Relaxed structures: HfZrC2

In HfZrC2, one C atom in 14 was replaced by B, F or P. All runs used one cell of 28 atoms, in which the atoms and the lattice relaxed.

B substituting for C in HfZrC2 (R-3m), 1 in 14, relaxed in PBEsol:
{"group": "R3", "cell": {"a": 8.699, "c": 16.096}, "sites": [["B", "3a", 0, 0, 0.2509], ["C", "3a", 0, 0, 0.7489], ["C", "9b", 0.0472, 0.8087, 0.4158], ["C", "9b", 0.0474, 0.81, 0.9179], ["C", "9b", 0.1419, 0.4281, 0.7483], ["C", "9b", 0.1433, 0.4293, 0.2512], ["Hf", "3a", 0, 0, 0.0001], ["Hf", "9b", 0.0467, 0.8095, 0.6664], ["Hf", "9b", 0.1386, 0.4235, 0.0012], ["Zr", "3a", 0, 0, 0.4999], ["Zr", "9b", 0.0484, 0.8057, 0.1655], ["Zr", "9b", 0.1429, 0.4295, 0.5004]]}

F substituting for C in HfZrC2 (R-3m), 1 in 14, relaxed in PBEsol:
{"group": "R3", "cell": {"a": 8.696, "c": 16.125}, "sites": [["C", "3a", 0, 0, 0.7489], ["C", "9b", 0.0451, 0.809, 0.4149], ["C", "9b", 0.0506, 0.8091, 0.9174], ["C", "9b", 0.1423, 0.4253, 0.2515], ["C", "9b", 0.1429, 0.4304, 0.7493], ["F", "3a", 0, 0, 0.2512], ["Hf", "3a", 0, 0, 0.0011], ["Hf", "9b", 0.0435, 0.8084, 0.6659], ["Hf", "9b", 0.1307, 0.414, 0.0036], ["Zr", "3a", 0, 0, 0.4986], ["Zr", "9b", 0.0501, 0.7986, 0.1632], ["Zr", "9b", 0.1419, 0.4318, 0.5008]]}

P substituting for C in HfZrC2 (R-3m), 1 in 14, relaxed in PBEsol:
{"group": "R3", "cell": {"a": 8.761, "c": 16.217}, "sites": [["C", "3a", 0, 0, 0.7489], ["C", "9b", 0.0465, 0.8102, 0.9177], ["C", "9b", 0.05, 0.8111, 0.4153], ["C", "9b", 0.1433, 0.4305, 0.2513], ["C", "9b", 0.1448, 0.428, 0.749], ["Hf", "3a", 0, 0, 0], ["Hf", "9b", 0.0456, 0.8097, 0.6662], ["Hf", "9b", 0.1312, 0.4146, 0.0034], ["P", "3a", 0, 0, 0.251], ["Zr", "3a", 0, 0, 0.4999], ["Zr", "9b", 0.0497, 0.7988, 0.1632], ["Zr", "9b", 0.1431, 0.4306, 0.5005]]}
